Orthorhombic SrNb2O5 from first principles

SrNb2O5 was derived from SrV2O5 (Pmmn) by replacing V by Nb.

How was it computed?
The geometry is from PBEsol (our DFT code, 420 eV cutoff) under symmetry constraints. Values from the hybrid HSE06 (our DFT code) and the machine-learned potential MACE-MPA-0 follow a separate relaxation.

Computing times, on virtual CPUs of a shared AMD EPYC server
Method | k-points | One run
PBEsol (our DFT code) | 8×3×6 | 48 s on 1 CPU
r2SCAN (our DFT code) | 8×3×6 | 49 s on 1 CPU
TASK (VASP) | 8×3×6 | not given
HSE06 (our DFT code) | 8×3×6 | 70 s on 6 CPUs
HISS (our DFT code) | 8×3×6 | 76 s on 6 CPUs
MACE-MPA-0 | n/a | under 1 s on 1 CPU
PBEsol+DMFT (w2dynamics) | 8×10×10 | not given
One run is the wall time to compute the 16-atom cell from scratch, at fixed geometry with those k-points, plus any analysis of its bands, orbitals and charges, which differs between methods. DMFT's k-points and times are for primitive cells, which can have fewer atoms, and one run covers its bands and all the iterations of its loop.

The cell's proportions changed by 43% as it relaxed. HSE06 tends to make a metal's bands too wide and its moments too large, so a GGA is often nearer to measurement. The density of states is a broadened average over interpolated bands, and can be 20% or more from the value at the Fermi level itself.

What does the calculation predict?
Property | Method and value
Formation energy (eV/atom) | PBEsol gives −2.841, HSE06 gives −2.804
Volume per atom (Å³) | PBEsol gives 12.24, HSE06 gives 12.25, MACE-MPA-0 gives 12.99
Bulk modulus (GPa) | PBEsol gives 202, MACE-MPA-0 gives 175
Density of states within 0.4 eV of E_F (states/eV per atom) | PBEsol gives 0.22, HSE06 gives 0.16
Shear modulus (GPa) | PBEsol gives 104, MACE-MPA-0 gives 67

It has no band gap in PBEsol, and the states at the Fermi level are mainly Nb d. It has none in HSE06 or HISS either. Dynamical mean-field theory (PBEsol+DMFT in w2dynamics; U = 3.1 eV and J = 0.48 eV on Nb d; a static U of 8 eV on O p) describes the paramagnet at 600 K. Such results depend on U and J, and some true Mott insulators stay metals. The paramagnet is a Fermi liquid. It has a mass enhancement of 1.1 and no large unscreened d moment.

What is known of its stability?
At 0 K, PBEsol finds no imaginary vibration at the zone centre.

Where are the atoms?
The crystal is orthorhombic (Cmmm). Its 16-atom cell in extended XYZ format, in Å:
16
Lattice="4.0924 0 0 0 12.1399 -0.0001 0 0 3.9421" pbc="T T T"
O 2.046 0 1.971
O 0 6.07 1.971
O 2.046 4.168 1.971
O 0 1.902 1.971
O 2.046 7.972 1.971
O 0 10.238 1.971
O 2.046 10.236 0
O 0 7.974 0
O 2.046 1.904 0
O 0 4.166 0
Nb 2.046 10.128 1.971
Nb 0 8.082 1.971
Nb 2.046 2.012 1.971
Nb 0 4.058 1.971
Sr 2.046 6.07 0
Sr 0 0 0